Crystal record: WMoSe3Te (Pmn21)

The starting structure is that of WSe2 (P6_3/mmc), with 1/2 of the W replaced by Mo and 1/4 of the Se replaced by Te in one ordered arrangement.

Method
Structure relaxed by PBE+D3(BJ) in the program VASP. Also run on that structure: the hybrid HSE06@PBE (GPAW). Relaxed separately: the machine-learned potential PET-OMAD-S+D3(BJ).

Computing times, on virtual CPUs of a shared server
Method | k-points | One run
PBE+D3(BJ) (VASP) | 8×5×2 | not given
HSE06@PBE (GPAW) | 4×3×1 | 2.9 min on 2 CPUs
PET-OMAD-S+D3(BJ) | n/a | under 1 s on 1 CPU
One run is the wall time to compute the 12-atom cell from scratch, at fixed geometry with those k-points, plus any analysis of its bands, orbitals and charges, which differs between methods.

The HSE06@PBE k-mesh misses a band edge, which was reached by a step of 0.43 eV along the PBE+D3(BJ) bands. Spin-orbit coupling is left out of the properties listed below, though the crystal holds Te and W.

Structure
The crystal is orthorhombic (Pmn21). Its primitive cell in extended XYZ format, in Å:
12
Lattice="3.3323 0 0 0 5.7667 0 0 0 13.0731" pbc="T T T"
Se 1.666 3.34 1.548
Se 0 2.427 8.085
Se 1.666 3.356 4.901
Se 0 2.411 11.437
Se 0 0.482 1.594
Se 1.666 5.285 8.131
Mo 1.666 5.254 3.22
Mo 0 0.513 9.757
Te 0 0.462 5.116
Te 1.666 5.304 11.652
W 0 2.415 3.23
W 1.666 3.352 9.767

Stability
At 0 K, PET-OMAD-S+D3(BJ) finds no imaginary vibration in a supercell of 24 atoms.

Properties
Band gap (eV): PBE+D3(BJ) gives 0.70, HSE06@PBE gives 1.12
Formation energy (eV/atom): PBE+D3(BJ) gives −0.497, PET-OMAD-S+D3(BJ) gives −0.508
Volume per atom (Å³): PBE+D3(BJ) gives 20.93, PET-OMAD-S+D3(BJ) gives 19.84
Bulk modulus (GPa): PET-OMAD-S+D3(BJ) gives 70

In PBE+D3(BJ) the gap is indirect; the valence edge is mainly Mo d and W d; the conduction edge is mainly Mo d and W d.